Relaxed structures: VPO5

Shear strain was applied to VPO5 between [010] and [100]. The strain is the decrease of the right angle between them, in hundredths of a radian. Indices refer to the conventional cell of the ordered crystal (C2/m). Only the atoms relaxed in the strained cells.

VPO5 (C2/m), +1.5% shear strain between [010] and [100], relaxed in PBEsol (VASP):
{"group": "P-1", "cell": {"a": 5.383, "b": 5.46, "c": 6.202, "alpha": 77.96, "beta": 78.04, "gamma": 69.79}, "sites": [["O", "2i", 0.1275, 0.1229, 0.1058], ["O", "2i", 0.146, 0.1598, 0.4955], ["O", "2i", 0.1523, 0.55, 0.1944], ["O", "2i", 0.3716, 0.3623, 0.7287], ["O", "2i", 0.4462, 0.8491, 0.7968], ["P", "2i", 0.2454, 0.2465, 0.2488], ["V", "2i", 0.1846, 0.1856, 0.7798]]}

VPO5 (C2/m), +3% shear strain between [010] and [100], relaxed in PBEsol (VASP):
{"group": "P-1", "cell": {"a": 5.345, "b": 5.498, "c": 6.202, "alpha": 77.92, "beta": 78.08, "gamma": 69.79}, "sites": [["O", "2i", 0.1292, 0.1213, 0.1058], ["O", "2i", 0.1399, 0.1654, 0.4955], ["O", "2i", 0.1528, 0.548, 0.191], ["O", "2i", 0.3759, 0.3578, 0.7284], ["O", "2i", 0.4444, 0.8499, 0.7931], ["P", "2i", 0.2449, 0.2468, 0.2488], ["V", "2i", 0.184, 0.186, 0.7797]]}

VPO5 (C2/m), +4.5% shear strain between [010] and [100], relaxed in PBEsol (VASP):
{"group": "P-1", "cell": {"a": 5.307, "b": 5.536, "c": 6.202, "alpha": 77.87, "beta": 78.12, "gamma": 69.78}, "sites": [["O", "2i", 0.1312, 0.1199, 0.1054], ["O", "2i", 0.1333, 0.1711, 0.4953], ["O", "2i", 0.1536, 0.5459, 0.1877], ["O", "2i", 0.3799, 0.3539, 0.7276], ["O", "2i", 0.4426, 0.8511, 0.7889], ["P", "2i", 0.2443, 0.2471, 0.249], ["V", "2i", 0.1832, 0.1867, 0.7794]]}
